Relaxed structures: NaCrS2

The amount of P in NaCrS2 was varied, by putting it in place of one S atom in cells of 28, 16 and 8 atoms. In each cell the atoms and the lattice relaxed.

NaCrS2 (R-3m), spin-polarized, relaxed in AM05 (SIESTA):
{"group": "R-3m", "cell": {"a": 3.539, "c": 19.381}, "sites": [["Cr", "3a", 0, 0, 0], ["Na", "3b", 0, 0, 0.5], ["S", "6c", 0, 0, 0.2681]]}

P substituting for S in NaCrS2 (R-3m), 7.14% P, spin-polarized, relaxed in r2SCAN (VASP):
{"group": "R3", "cell": {"a": 9.504, "c": 19.158}, "sites": [["Cr", "3a", 0, 0, 0.2845], ["Cr", "9b", 0.0489, 0.2424, 0.9548], ["Cr", "9b", 0.1425, 0.7139, 0.2854], ["Na", "3a", 0, 0, 0.7874], ["Na", "9b", 0.0475, 0.238, 0.4529], ["Na", "9b", 0.1391, 0.7167, 0.7858], ["P", "3a", 0, 0, 0.0098], ["S", "3a", 0, 0, 0.552], ["S", "9b", 0.0457, 0.2358, 0.6865], ["S", "9b", 0.0507, 0.2376, 0.2168], ["S", "9b", 0.1438, 0.7149, 0.5535], ["S", "9b", 0.1439, 0.7126, 0.0196]]}

P substituting for S in NaCrS2 (R-3m), 7.14% P, spin-polarized, relaxed in PBEsol (VASP):
{"group": "R3", "cell": {"a": 9.375, "c": 19.184}, "sites": [["Cr", "3a", 0, 0, 0.4302], ["Cr", "9b", 0.0481, 0.8096, 0.0958], ["Cr", "9b", 0.1416, 0.4265, 0.4258], ["Na", "3a", 0, 0, 0.9272], ["Na", "9b", 0.0493, 0.8078, 0.5954], ["Na", "9b", 0.1424, 0.4282, 0.9281], ["P", "3a", 0, 0, 0.7031], ["S", "3a", 0, 0, 0.161], ["S", "9b", 0.0455, 0.8104, 0.3631], ["S", "9b", 0.0479, 0.8105, 0.826], ["S", "9b", 0.1439, 0.4307, 0.6961], ["S", "9b", 0.1459, 0.4288, 0.1626]]}

P substituting for S in NaCrS2 (R-3m), 12.5% P, spin-polarized, relaxed in r2SCAN (VASP):
{"group": "R3m", "cell": {"a": 7.21, "c": 19.091}, "sites": [["Cr", "3a", 0, 0, 0.5008], ["Cr", "9b", 0.0057, 0.5028, 0.5014], ["Na", "3a", 0, 0, 0.0025], ["Na", "9b", 0.1677, 0.3353, 0.3338], ["P", "3a", 0, 0, 0.223], ["S", "3a", 0, 0, 0.7626], ["S", "9b", 0.1676, 0.3351, 0.5679], ["S", "9b", 0.1679, 0.3358, 0.1006]]}

P substituting for S in NaCrS2 (R-3m), 12.5% P, spin-polarized, relaxed in PBEsol (VASP):
{"group": "R3m", "cell": {"a": 7.092, "c": 19.165}, "sites": [["Cr", "3a", 0, 0, 0.5008], ["Cr", "9b", 0.0054, 0.5027, 0.5013], ["Na", "3a", 0, 0, 0.0021], ["Na", "9b", 0.0022, 0.5011, 0], ["P", "3a", 0, 0, 0.2234], ["S", "3a", 0, 0, 0.763], ["S", "9b", 0.1673, 0.3345, 0.5665], ["S", "9b", 0.1675, 0.3351, 0.1024]]}

P substituting for S in NaCrS2 (R-3m), 25% P, spin-polarized, relaxed in r2SCAN (VASP):
8
Lattice="-1.7631 3.0537 0 -1.7631 -3.0537 0 1.7631 -1.0179 13.2321" pbc="T T T"
P -1.763 1.018 1.302
Na -1.763 -1.018 3.394
S 0 0 5.366
Cr 0 -2.036 6.669
S -1.763 -1.018 7.984
Na 0 0 9.885
S 0 -2.036 11.839
Cr -1.763 -1.018 13.105

P substituting for S in NaCrS2 (R-3m), 25% P, spin-polarized, relaxed in PBEsol (VASP):
8
Lattice="-1.738 3.0103 0 -1.738 -3.0103 0 1.738 -1.0034 13.216" pbc="T T T"
P -1.738 1.003 1.268
Na -1.738 -1.003 3.361
S 0 0 5.376
Cr 0 -2.007 6.655
S -1.738 -1.003 7.946
Na 0 0 9.883
S 0 -2.007 11.869
Cr -1.738 -1.003 13.113

P substituting for S in NaCrS2 (R-3m), 25% P, spin-polarized, relaxed in AM05 (SIESTA):
8
Lattice="-1.7384 3.011 0 -1.7384 -3.011 0 1.7384 -1.0037 13.3177" pbc="T T T"
P -1.738 1.004 1.274
Na -1.738 -1.004 3.389
S 0 0 5.425
Cr 0 -2.007 6.705
S -1.738 -1.004 7.998
Na 0 0 9.958
S 0 -2.007 11.965
Cr -1.738 -1.004 13.216
